SrCaN (P2/c)

SrCaN was built from Ca2N (R-3m) by making a 2 + 2 superlattice of Ca and Sr (11-20) planes.

How was it computed?
The geometry is from r2SCAN (VASP, 520 eV cutoff) under symmetry constraints. Values from PBEsol (VASP) and the machine-learned potential PET-OMat-S follow a separate relaxation.

Computing times, on virtual CPUs of a shared Intel Xeon server
Method | k-points | One run
r2SCAN (VASP) | 6×5×5 | 3.6 min on 8 CPUs
PBEsol (VASP) | 6×5×5 | 3.6 min on 4 CPUs
r2SCAN+D3(BJ) (VASP) | 6×5×5 | 10 min on 4 CPUs
PET-OMat-S | n/a | under 1 s on 1 CPU
One run is the wall time to compute the 12-atom cell from scratch, at fixed geometry with those k-points, plus any analysis of its bands, orbitals and charges, which differs between methods.

The density of states is a broadened average over interpolated bands, and can be 20% or more from the value at the Fermi level itself.

Where are the atoms?
Monoclinic, P2/c (No. 13), with a = 7.091 Å, b = 7.461 Å, c = 6.432 Å, β = 107.4°
N 2e (0, 0.365, 1/4), 2e (0, 0.116, 3/4)
Sr 4g (0.206, 0.628, 0.482)
Ca 4g (0.180, 0.123, 0.477)

What does the calculation predict?
Method | Formation energy (eV/atom) | Volume per atom (Å³) | Density of states within 0.4 eV of E_F (states/eV per atom)
r2SCAN | −0.801 | 27.07 | 0.28
PBEsol | −0.742 | 26.03 | 0.32
PET-OMat-S | −0.684 | 28.64 | n/a

It has no band gap in r2SCAN.

What is known of its stability?
At 0 K, PET-OMat-S finds almost no stiffness against one strain.